Trigonal TiCoNiSi3 from first principles

The starting structure is that of NiSi2 (Fm-3m), with 1/2 of the Ni replaced by Co and 1/4 of the Si replaced by Ti in one ordered arrangement.

We optimised the atoms and lattice with plane-wave PBE in VASP, keeping the symmetry. For comparison we relaxed it with the machine-learned potential PET-OMat-S.

Computing times, on virtual CPUs of a shared server
Method | k-points | One run
PBE (VASP) | 12×12×12 | 3.5 min on 1 CPU
revTPSS (VASP) | 12×12×12 | 6.5 min on 4 CPUs
PET-OMat-S | n/a | under 1 s on 1 CPU
One run is the wall time to compute the 6-atom cell from scratch, at fixed geometry with those k-points, plus any analysis of its bands, orbitals and charges, which differs between methods.

The density of states is a broadened average over interpolated bands, and can be 20% or more from the value at the Fermi level itself. The properties listed below are for a state with no moment on Co or Ni.

The crystal is trigonal (R3m). Its primitive cell in extended XYZ format, in Å:
6
Lattice="1.9204 -3.3263 0 1.9204 3.3263 0 -1.9204 -1.1088 6.5086" pbc="T T T"
Si 0 -2.218 5.67
Si 0 0 2.433
Si 1.92 1.109 0.905
Ti 1.92 -1.109 4.025
Co 1.92 1.109 3.188
Ni 0 0 0.05

Property | Method and value
Formation energy (eV/atom) | PBE gives −0.518, PET-OMat-S gives −0.519
Volume per atom (Å³) | PBE gives 13.86, PET-OMat-S gives 13.77
Bulk modulus (GPa) | PET-OMat-S gives 151
Density of states at E_F (states/eV per atom) | PBE gives 0.47

It has no band gap in PBE.

At 0 K, PET-OMat-S finds no imaginary vibration in a supercell of 48 atoms.